Relaxed structures: P2Te5

In P2Te5, every Te atom was replaced by O or Se. Each began in the structure of P2Te5, and the atoms and the lattice relaxed within its symmetry.

P2O5 (Fdd2), relaxed in PBEsol:
{"group": "Fdd2", "cell": {"a": 8.12, "b": 16.454, "c": 5.462}, "sites": [["O", "8a", 0, 0, 0.1973], ["O", "16b", 0.0754, 0.3643, 0.5303], ["O", "16b", 0.0826, 0.3073, 0.0812], ["P", "16b", 0.0789, 0.0756, 0.0561]]}

P2O5 (Fdd2), relaxed in r2SCAN:
{"group": "Fdd2", "cell": {"a": 8.137, "b": 16.367, "c": 5.321}, "sites": [["O", "8a", 0, 0, 0.2006], ["O", "16b", 0.071, 0.3637, 0.5321], ["O", "16b", 0.0842, 0.3062, 0.0763], ["P", "16b", 0.0802, 0.0753, 0.0575]]}

P2Se5 (Fdd2), relaxed in PBEsol:
{"group": "Fdd2", "cell": {"a": 11.346, "b": 22.991, "c": 6.496}, "sites": [["P", "16b", 0.0664, 0.0644, 0.0014], ["Se", "8a", 0, 0, 0.2483], ["Se", "16b", 0.0053, 0.1504, 0.1433], ["Se", "16b", 0.079, 0.4462, 0.2474]]}

P2Se5 (Fdd2), relaxed in r2SCAN:
{"group": "Fdd2", "cell": {"a": 12.355, "b": 23.665, "c": 6.642}, "sites": [["P", "16b", 0.0673, 0.0618, 0.9938], ["Se", "8a", 0, 0, 0.2318], ["Se", "16b", 0.0338, 0.1446, 0.1563], ["Se", "16b", 0.0686, 0.4388, 0.2501]]}
